Relaxed structures: In2Te5

Films of In2Te5 with (100) faces were cut to different thicknesses. Each has the bulk's composition, and bare surfaces. The in-plane lattice was held at the bulk's, and all atoms relaxed.

The (100) surface of In2Te5 (I4/m), 4.0 Å film, relaxed in PBEsol (VASP):
7
Lattice="7.9858 0 0 0 7.2923 0 0 0 16.2272" pbc="T T F"
Te 6.504 3.646 6.615
Te 1.873 0 6.989
In 0 1.727 8.114
Te 3.993 3.646 8.114
In 0 5.565 8.114
Te 6.113 0 9.238
Te 1.482 3.646 9.612

The (100) surface of In2Te5 (I4/m), 8.0 Å film, relaxed in PBEsol (VASP):
14
Lattice="7.9858 0 0 0 7.2923 0 0 0 20.2191" pbc="T T F"
Te 1.555 0 6.498
Te 6.454 3.646 6.579
In 0.109 1.816 7.959
In 0.109 5.476 7.959
Te 4.021 3.646 8.402
Te 6.444 0 9.515
Te 1.329 3.646 9.757
Te 2.664 0 10.462
Te 5.535 3.646 10.704
Te 7.958 0 11.817
In 3.884 1.83 12.26
In 3.884 5.463 12.26
Te 5.525 0 13.64
Te 2.438 3.646 13.721

The (100) surface of In2Te5 (I4/m), 12.0 Å film, relaxed in PBEsol (VASP):
21
Lattice="7.9858 0 0 0 7.2923 0 0 0 24.2111" pbc="T T F"
Te 1.662 0 6.6
Te 6.599 3.646 6.663
In 0.16 1.761 8.087
In 0.16 5.531 8.087
Te 4.175 3.646 8.374
Te 6.432 0 9.525
Te 1.455 3.646 9.824
Te 2.549 0 10.458
Te 5.642 3.646 10.733
Te 0 0 12.106
In 3.993 1.753 12.106
In 3.993 5.539 12.106
Te 2.343 3.646 13.479
Te 5.437 0 13.753
Te 6.53 3.646 14.387
Te 1.554 0 14.686
Te 3.811 3.646 15.837
In 7.826 1.761 16.124
In 7.826 5.531 16.124
Te 1.387 3.646 17.548
Te 6.324 0 17.611
